Relaxed structures: WCrP2Cl2

In WCrP2Cl2, every Cr atom was replaced by Ti or Ru. Each began in the structure of WCrP2Cl2, and the atoms and the lattice relaxed within its symmetry.

WTiP2Cl2 (P-6m2), held on the lattice of WCrP2Cl2, relaxed in rev-vdW-DF2 (VASP):
{"group": "P-6m2", "cell": {"a": 2.959, "c": 12.879}, "sites": [["Cl", "2g", 0, 0, 0.1435], ["P", "2i", "2/3", "1/3", 0.3563], ["Ti", "1b", 0, 0, 0.5], ["W", "1e", "2/3", "1/3", 0]]}
